Relaxed structures: In4CuO7

Hydrostatic pressure was applied to In4CuO7. The atoms and the lattice relaxed at each pressure.

In4CuO7 (C2/m), unstable to distortion according to a learned potential, relaxed in HSE12s:
{"group": "C2/m", "cell": {"a": 11.595, "b": 3.666, "c": 9.242, "beta": 124.84}, "sites": [["Cu", "2a", 0, 0, 0], ["In", "4i", 0.1227, 0.5, 0.4755], ["In", "4i", 0.2431, 0, 0.8486], ["O", "2b", 0, 0.5, 0], ["O", "4i", 0.0907, 0.5, 0.684], ["O", "4i", 0.1656, 0, 0.0124], ["O", "4i", 0.2328, 0, 0.6002]]}

In4CuO7 (C2/m), at 4 GPa, relaxed in r2SCAN:
{"group": "C2/m", "cell": {"a": 11.755, "b": 3.67, "c": 9.116, "beta": 127.94}, "sites": [["Cu", "2a", 0, 0, 0], ["In", "4i", 0.1152, 0.5, 0.4584], ["In", "4i", 0.2499, 0, 0.8522], ["O", "2b", 0, 0.5, 0], ["O", "4i", 0.1028, 0.5, 0.6889], ["O", "4i", 0.1504, 0, 0.9852], ["O", "4i", 0.23, 0, 0.5945]]}

In4CuO7 (C2/m), at 4 GPa, relaxed in PBEsol:
{"group": "C2/m", "cell": {"a": 11.731, "b": 3.664, "c": 9.099, "beta": 127.18}, "sites": [["Cu", "2a", 0, 0, 0], ["In", "4i", 0.1157, 0.5, 0.4594], ["In", "4i", 0.2478, 0, 0.8498], ["O", "2b", 0, 0.5, 0], ["O", "4i", 0.1011, 0.5, 0.689], ["O", "4i", 0.1536, 0, 0.9919], ["O", "4i", 0.2298, 0, 0.5947]]}

In4CuO7 (C2/m), at 4 GPa, relaxed in HSE06:
{"group": "C2/m", "cell": {"a": 11.658, "b": 3.666, "c": 9.143, "beta": 126.32}, "sites": [["Cu", "2a", 0, 0, 0], ["In", "4i", 0.1192, 0.5, 0.4675], ["In", "4i", 0.2469, 0, 0.8505], ["O", "2b", 0, 0.5, 0], ["O", "4i", 0.0965, 0.5, 0.6869], ["O", "4i", 0.1588, 0, 0], ["O", "4i", 0.2316, 0, 0.5976]]}

In4CuO7 (C2/m), at 4 GPa, relaxed in HSE12s:
{"group": "C2/m", "cell": {"a": 11.6, "b": 3.647, "c": 9.1, "beta": 126.33}, "sites": [["Cu", "2a", 0, 0, 0], ["In", "4i", 0.1195, 0.5, 0.468], ["In", "4i", 0.2466, 0, 0.8507], ["O", "2b", 0, 0.5, 0], ["O", "4i", 0.0962, 0.5, 0.6867], ["O", "4i", 0.1589, 0, 0.0002], ["O", "4i", 0.2317, 0, 0.5979]]}

In4CuO7 (C2/m), at 8 GPa, relaxed in r2SCAN:
{"group": "C2/m", "cell": {"a": 11.693, "b": 3.709, "c": 8.295, "beta": 130.4}, "sites": [["Cu", "2a", 0, 0, 0], ["In", "4i", 0.0958, 0.5, 0.8459], ["In", "4i", 0.188, 0, 0.597], ["O", "2b", 0, 0.5, 0], ["O", "4i", 0.0669, 0, 0.7013], ["O", "4i", 0.1429, 0.5, 0.4308], ["O", "4i", 0.2049, 0, 0.1214]]}

In4CuO7 (C2/m), at 8 GPa, relaxed in PBEsol:
{"group": "C2/m", "cell": {"a": 11.725, "b": 3.7, "c": 8.316, "beta": 130.82}, "sites": [["Cu", "2a", 0, 0, 0], ["In", "4i", 0.0968, 0.5, 0.8474], ["In", "4i", 0.1887, 0, 0.5977], ["O", "2b", 0, 0.5, 0], ["O", "4i", 0.0679, 0, 0.7018], ["O", "4i", 0.1427, 0.5, 0.4305], ["O", "4i", 0.2041, 0, 0.1215]]}

In4CuO7 (C2/m), at 8 GPa, relaxed in HSE06:
{"group": "C2/m", "cell": {"a": 11.63, "b": 3.712, "c": 8.266, "beta": 129.93}, "sites": [["Cu", "2a", 0, 0, 0], ["In", "4i", 0.096, 0.5, 0.8456], ["In", "4i", 0.186, 0, 0.5938], ["O", "2b", 0, 0.5, 0], ["O", "4i", 0.0666, 0, 0.7012], ["O", "4i", 0.1429, 0.5, 0.4304], ["O", "4i", 0.2049, 0, 0.1199]]}

In4CuO7 (C2/m), at 8 GPa, relaxed in HSE12s:
{"group": "C2/m", "cell": {"a": 11.545, "b": 3.701, "c": 8.209, "beta": 129.7}, "sites": [["Cu", "2a", 0, 0, 0], ["In", "4i", 0.0958, 0.5, 0.8452], ["In", "4i", 0.1852, 0, 0.5927], ["O", "2b", 0, 0.5, 0], ["O", "4i", 0.066, 0, 0.7011], ["O", "4i", 0.1431, 0.5, 0.4308], ["O", "4i", 0.2051, 0, 0.1194]]}

In4CuO7 (C2/m), at 16 GPa, relaxed in r2SCAN:
{"group": "C2/m", "cell": {"a": 11.649, "b": 3.667, "c": 8.2, "beta": 131.33}, "sites": [["Cu", "2a", 0, 0, 0], ["In", "4i", 0.0967, 0.5, 0.8477], ["In", "4i", 0.1903, 0, 0.6006], ["O", "2b", 0, 0.5, 0], ["O", "4i", 0.068, 0, 0.7028], ["O", "4i", 0.1432, 0.5, 0.431], ["O", "4i", 0.2059, 0, 0.1247]]}

In4CuO7 (C2/m), at 16 GPa, relaxed in PBEsol:
{"group": "C2/m", "cell": {"a": 11.685, "b": 3.659, "c": 8.217, "beta": 131.78}, "sites": [["Cu", "2a", 0, 0, 0], ["In", "4i", 0.0977, 0.5, 0.8496], ["In", "4i", 0.1913, 0, 0.6021], ["O", "2b", 0, 0.5, 0], ["O", "4i", 0.069, 0, 0.7032], ["O", "4i", 0.143, 0.5, 0.4309], ["O", "4i", 0.2054, 0, 0.1251]]}

In4CuO7 (C2/m), at 16 GPa, relaxed in HSE06:
{"group": "C2/m", "cell": {"a": 11.578, "b": 3.671, "c": 8.16, "beta": 130.75}, "sites": [["Cu", "2a", 0, 0, 0], ["In", "4i", 0.0964, 0.5, 0.8469], ["In", "4i", 0.189, 0, 0.5989], ["O", "2b", 0, 0.5, 0], ["O", "4i", 0.0672, 0, 0.7025], ["O", "4i", 0.1432, 0.5, 0.4315], ["O", "4i", 0.2062, 0, 0.1238]]}

In4CuO7 (C2/m), at 16 GPa, relaxed in HSE12s:
{"group": "C2/m", "cell": {"a": 11.51, "b": 3.659, "c": 8.112, "beta": 130.61}, "sites": [["Cu", "2a", 0, 0, 0], ["In", "4i", 0.0962, 0.5, 0.8464], ["In", "4i", 0.1883, 0, 0.5978], ["O", "2b", 0, 0.5, 0], ["O", "4i", 0.0668, 0, 0.7025], ["O", "4i", 0.1432, 0.5, 0.4311], ["O", "4i", 0.2063, 0, 0.1236]]}
